AgCd2InS4 (Pmn21)

AgCd2InS4 was modelled from AgCd2GaS4 (Pmn21) by replacing Ga by In.

Method
We optimised the atoms and lattice with plane-wave PBEsol in VASP, keeping the symmetry. We then ran the hybrid HSE06@PBE (GPAW) on the result. For comparison we relaxed it with the machine-learned potential PET-MAD-S 1.6.

Computing times, on virtual CPUs of a shared server
Method | k-points | One run
PBEsol (VASP) | 4×4×4 | not given
TPSS (VASP) | 4×4×4 | not given
HSE06@PBE (GPAW) | 2×2×2 | 3.7 min on 4 CPUs
PET-MAD-S 1.6 | n/a | under 1 s on 1 CPU
One run is the wall time to compute the 16-atom cell from scratch, at fixed geometry with those k-points, plus any analysis of its bands, orbitals and charges, which differs between methods.

The formation energy's elemental references include the S8 molecule.

Properties
Property | Method and value
Band gap (eV) | PBEsol gives 0.70, HSE06@PBE gives 1.80
Formation energy (eV/atom) | PBEsol gives −0.525, PET-MAD-S 1.6 gives −0.713
Volume per atom (Å³) | PBEsol gives 24.34, PET-MAD-S 1.6 gives 25.02
Bulk modulus (GPa) | PET-MAD-S 1.6 gives 57
Harmonic-mean electron mass (m_e) | PBEsol gives 0.097
Harmonic-mean hole mass (m_e) | PBEsol gives 0.28

In PBEsol the gap is direct; the valence edge is mainly S p and Ag d; the conduction edge is mainly S s and Cd s.

Stability
At 0 K, PET-MAD-S 1.6 finds no imaginary vibration in a supercell of 32 atoms.

Structure
The crystal is orthorhombic (Pmn21). Its primitive cell in POSCAR format:
AgCd2InS4
1.0
8.2223 0 0
0 7.072 0
0 0 6.6982
S In Ag Cd
8 2 2 4
Direct
0 0.6579 0.1144
0.5 0.3421 0.6144
0.5 0.6704 0.1213
0 0.3296 0.6213
0.7493 0.8297 0.611
0.2493 0.1703 0.111
0.7507 0.1703 0.111
0.2507 0.8297 0.611
0.5 0.6714 0.4908
0 0.3286 0.9908
0.5 0.3384 0.9889
0 0.6616 0.4889
0.7487 0.1683 0.4892
0.2487 0.8317 0.9892
0.2513 0.1683 0.4892
0.7513 0.8317 0.9892